Relaxed structures: In2NP

In In2NP, every In atom was replaced by Al or Ga. Each began in the structure of In2NP, and the atoms and the lattice relaxed within its symmetry.

In2NP (Pmm2), relaxed in r2SCAN (our DFT code):
{"group": "Pmm2", "cell": {"a": 3.839, "b": 11.811, "c": 5.314}, "sites": [["In", "1b", 0, 0.5, 0.0342], ["In", "1c", 0.5, 0, 0.457], ["In", "2g", 0, 0.1982, 0.9538], ["In", "2h", 0.5, 0.3615, 0.5359], ["N", "1d", 0.5, 0.5, 0.2609], ["N", "2g", 0, 0.36, 0.7558], ["P", "1a", 0, 0, 0.7537], ["P", "2h", 0.5, 0.1904, 0.2516]]}

In2NP (Pmm2), relaxed in PBEsol (our DFT code):
{"group": "Pmm2", "cell": {"a": 3.817, "b": 11.777, "c": 5.295}, "sites": [["In", "1b", 0, 0.5, 0.0345], ["In", "1c", 0.5, 0, 0.4564], ["In", "2g", 0, 0.1984, 0.9531], ["In", "2h", 0.5, 0.3616, 0.5358], ["N", "1d", 0.5, 0.5, 0.2604], ["N", "2g", 0, 0.3602, 0.7556], ["P", "1a", 0, 0, 0.7552], ["P", "2h", 0.5, 0.1902, 0.2523]]}

In2NP (Pmm2), relaxed in optB86b-vdW (VASP):
{"group": "Pmm2", "cell": {"a": 3.848, "b": 11.866, "c": 5.329}, "sites": [["In", "1b", 0, 0.5, 0.0346], ["In", "1c", 0.5, 0, 0.4567], ["In", "2g", 0, 0.1984, 0.9535], ["In", "2h", 0.5, 0.3615, 0.5357], ["N", "1d", 0.5, 0.5, 0.2603], ["N", "2g", 0, 0.3601, 0.7555], ["P", "1a", 0, 0, 0.755], ["P", "2h", 0.5, 0.1902, 0.2521]]}

Al2NP (Pmm2), relaxed in PBEsol (our DFT code):
{"group": "Pmm2", "cell": {"a": 3.41, "b": 11.07, "c": 4.595}, "sites": [["Al", "1b", 0, 0.5, 0.0347], ["Al", "1c", 0.5, 0, 0.4413], ["Al", "2g", 0, 0.2093, 0.9309], ["Al", "2h", 0.5, 0.3698, 0.5404], ["N", "1d", 0.5, 0.5, 0.2647], ["N", "2g", 0, 0.3674, 0.7582], ["P", "1a", 0, 0, 0.7763], ["P", "2h", 0.5, 0.1954, 0.262]]}

Al2NP (Pmm2), relaxed in optB86b-vdW (VASP):
{"group": "Pmm2", "cell": {"a": 3.438, "b": 10.999, "c": 4.669}, "sites": [["Al", "1b", 0, 0.5, 0.0334], ["Al", "1c", 0.5, 0, 0.4465], ["Al", "2g", 0, 0.2084, 0.9367], ["Al", "2h", 0.5, 0.3688, 0.5396], ["N", "1d", 0.5, 0.5, 0.265], ["N", "2g", 0, 0.3662, 0.7577], ["P", "1a", 0, 0, 0.7701], ["P", "2h", 0.5, 0.195, 0.2586]]}

Ga2NP (Pmm2), relaxed in r2SCAN (our DFT code):
{"group": "Pmm2", "cell": {"a": 3.515, "b": 10.772, "c": 4.867}, "sites": [["Ga", "1b", 0, 0.5, 0.0296], ["Ga", "1c", 0.5, 0, 0.4605], ["Ga", "2g", 0, 0.2013, 0.956], ["Ga", "2h", 0.5, 0.3625, 0.5343], ["N", "1d", 0.5, 0.5, 0.2631], ["N", "2g", 0, 0.3607, 0.7566], ["P", "1a", 0, 0, 0.7524], ["P", "2h", 0.5, 0.1903, 0.2503]]}

Ga2NP (Pmm2), relaxed in PBEsol (our DFT code):
{"group": "Pmm2", "cell": {"a": 3.501, "b": 10.785, "c": 4.851}, "sites": [["Ga", "1b", 0, 0.5, 0.0307], ["Ga", "1c", 0.5, 0, 0.459], ["Ga", "2g", 0, 0.2018, 0.9539], ["Ga", "2h", 0.5, 0.3629, 0.5349], ["N", "1d", 0.5, 0.5, 0.2622], ["N", "2g", 0, 0.3613, 0.7562], ["P", "1a", 0, 0, 0.7551], ["P", "2h", 0.5, 0.1904, 0.2514]]}
